Hg2Ge2N3Cl3 (R3)

This crystal was modelled from Cd2Ge2N3Cl3 (R3; itself made from Al2O3 by substitution) by replacing Cd by Hg.

How was it computed?
We optimised the atoms and lattice with plane-wave r2SCAN in VASP, keeping the symmetry. We then ran the hybrid HSE06@PBE (GPAW) on the result. For comparison we relaxed it with PBEsol (VASP).

Computing times, on virtual CPUs of a shared Intel Xeon server
Method | k-points | One run
r2SCAN (VASP) | 5×5×5 | not given
r2SCAN (GPAW) | 5×5×5 | 8.8 min on 8 CPUs
PBEsol (VASP) | 5×5×5 | not given
r2SCAN+D3(BJ) (VASP) | 5×5×5 | not given
HSE06@PBE (GPAW) | 3×3×3 | 2.8 min on 4 CPUs
One run is the wall time to compute the 10-atom cell from scratch, at fixed geometry with those k-points, plus any analysis of its bands, orbitals and charges, which differs between methods.

A machine-learned potential finds that this structure, once disturbed, distorts and gains at least 185 meV per atom. Spin-orbit coupling is left out of the properties listed below, though the crystal holds Hg.

Where are the atoms?
The crystal is trigonal (R3). Its primitive cell in POSCAR format:
Hg2Ge2N3Cl3
1.0
2.8349 1.6367 6.2035
-2.8349 1.6367 6.2035
0 -3.2734 6.2035
N Cl Ge Hg
3 3 2 2
Direct
0.2076 0.9973 0.5775
0.5775 0.2076 0.9973
0.9973 0.5775 0.2076
0.4311 0.7097 0.0695
0.0695 0.4311 0.7097
0.7097 0.0695 0.4311
0.3157 0.3157 0.3157
0.9404 0.9404 0.9404
0.1596 0.1596 0.1596
0.5916 0.5916 0.5916

What does the calculation predict?
Property | r2SCAN | HSE06@PBE | PBEsol
Band gap (eV) | 0.55 | 1.28 | 0.30
Formation energy (eV/atom) | 0.007 | n/a | −0.004
Volume per atom (Å³) | 17.27 | n/a | 17.04
Harmonic-mean electron mass (m_e) | 0.134 | n/a | 0.117
Harmonic-mean hole mass (m_e) | 0.75 | n/a | 0.73

In r2SCAN the gap is indirect; the valence edge is mainly N p and Cl p; the conduction edge is mainly Hg s, N s and Ge s.

What is known of its stability?
At 0 K, the machine-learned potential PET-OMAD-S finds it unstable against strain.